Relaxed structures: TaWMo

Films of TaWMo with (010) faces were cut to different thicknesses. Each has the bulk's composition, and bare surfaces. Indices refer to the conventional cell of the ordered crystal (Fmm2). The in-plane lattice was held at the bulk's, and all atoms relaxed.

The (010) surface of TaWMo (Fmm2), 4.5 Å film, relaxed in PBEsol (Quantum ESPRESSO):
6
Lattice="6.8887 -0.0001 0 -0.7323 3.091 0 0 0 15.2693" pbc="T T F"
Ta 2.17 0.514 6.478
W 3.967 2.572 6.641
Mo -0.347 1.55 6.652
Mo 0.02 0.005 8.617
W 4.333 1.027 8.628
Ta 1.803 2.06 8.791

The (010) surface of TaWMo (Fmm2), 6.8 Å film, relaxed in PBEsol (Quantum ESPRESSO):
9
Lattice="6.8887 -0.0001 0 -0.7323 3.091 0 0 0 17.5386" pbc="T T F"
Ta 2.174 0.515 6.451
Mo 6.485 1.536 6.6
W 4.022 2.585 6.602
W 4.361 1.033 8.769
Ta 1.798 2.058 8.769
Mo 6.151 3.09 8.769
Mo 6.485 1.536 10.938
W 4.022 2.585 10.937
Ta 2.174 0.515 11.087

The (010) surface of TaWMo (Fmm2), 9.1 Å film, relaxed in PBEsol (Quantum ESPRESSO):
12
Lattice="6.8887 -0.0001 0 -0.7323 3.091 0 0 0 19.8078" pbc="T T F"
Ta 2.181 0.517 6.455
Mo 6.483 1.536 6.607
W 4.021 2.585 6.607
Ta 1.799 2.059 8.743
W 4.368 1.035 8.771
Mo 6.139 3.087 8.767
Mo 6.506 1.541 11.041
W 4.002 2.58 11.037
Ta 2.165 0.513 11.065
W 4.387 1.039 13.201
Mo 6.117 3.081 13.201
Ta 1.815 2.062 13.352

The (010) surface of TaWMo (Fmm2), 11.3 Å film, relaxed in PBEsol (Quantum ESPRESSO):
15
Lattice="6.8887 -0.0001 0 -0.7323 3.091 0 0 0 22.0771" pbc="T T F"
Ta 2.179 0.516 6.464
Mo 6.479 1.535 6.606
W 4.028 2.586 6.614
Ta 1.799 2.059 8.748
W 4.371 1.036 8.773
Mo 6.14 3.087 8.762
Ta 2.163 0.513 11.039
Mo 6.49 1.538 11.039
W 4.018 2.584 11.039
W 4.371 1.036 13.304
Ta 1.799 2.059 13.329
Mo 6.14 3.087 13.315
Mo 6.479 1.535 15.471
W 4.028 2.586 15.463
Ta 2.179 0.516 15.613
